Relaxed structures: NiFe

Films of NiFe with (100) faces were cut to different thicknesses. Each has the bulk's composition, and bare surfaces. Indices refer to the conventional cell of the ordered crystal (C2/m). On the hexagonal axes of the simpler crystal in which Fe and Ni aren't told apart, (100) is of the type {0001}. The in-plane lattice was held at the bulk's, and all atoms relaxed.

NiFe (C2/m), spin-polarized, relaxed in PBEsol:
{"group": "C2/m", "cell": {"a": 9.193, "b": 2.466, "c": 4.312, "beta": 117.93}, "sites": [["Fe", "4i", 0.1234, 0.5, 0.958], ["Ni", "4i", 0.1256, 0, 0.4589]]}

The (100) surface of NiFe (C2/m), 4.1 Å film, spin-polarized, relaxed in PBEsol:
4
Lattice="4.3123 0 0 0 2.4663 0 0 0 15.0409" pbc="T T F"
Fe 1.308 0 6.459
Ni 3.459 1.233 6.59
Ni 0.848 1.233 8.451
Fe 2.999 0 8.582

The (100) surface of NiFe (C2/m), 8.1 Å film, spin-polarized, relaxed in PBEsol:
8
Lattice="4.3123 0 0 0 2.4663 0 0 0 19.1021" pbc="T T F"
Fe 1.368 0 6.541
Ni 3.53 1.233 6.552
Fe 2.847 0 8.521
Ni 0.706 1.233 8.54
Ni 1.443 0 10.562
Fe 3.615 1.233 10.582
Ni 2.931 0 12.551
Fe 0.78 1.233 12.561

The (100) surface of NiFe (C2/m), 12.2 Å film, spin-polarized, relaxed in PBEsol:
12
Lattice="4.3123 0 0 0 2.4663 0 0 0 23.1632" pbc="T T F"
Fe 1.349 0 6.526
Ni 3.51 1.233 6.553
Fe 2.847 0 8.524
Ni 0.708 1.233 8.539
Ni 1.436 0 10.563
Fe 3.597 1.233 10.585
Ni 2.866 0 12.6
Fe 0.705 1.233 12.578
Fe 1.455 0 14.64
Ni 3.594 1.233 14.624
Fe 2.953 0 16.637
Ni 0.792 1.233 16.61

The (100) surface of NiFe (C2/m), 16.2 Å film, spin-polarized, relaxed in PBEsol:
16
Lattice="4.3123 0 0 0 2.4663 0 0 0 27.2244" pbc="T T F"
Fe 1.35 0 6.524
Ni 3.51 1.233 6.552
Fe 2.846 0 8.524
Ni 0.71 1.233 8.537
Ni 1.436 0 10.561
Fe 3.598 1.233 10.579
Ni 2.866 0 12.601
Fe 0.706 1.233 12.578
Fe 1.438 0 14.647
Ni 3.59 1.233 14.623
Fe 2.859 0 16.645
Ni 0.708 1.233 16.663
Ni 1.434 0 18.688
Fe 3.61 1.233 18.7
Ni 2.946 0 20.672
Fe 0.794 1.233 20.701
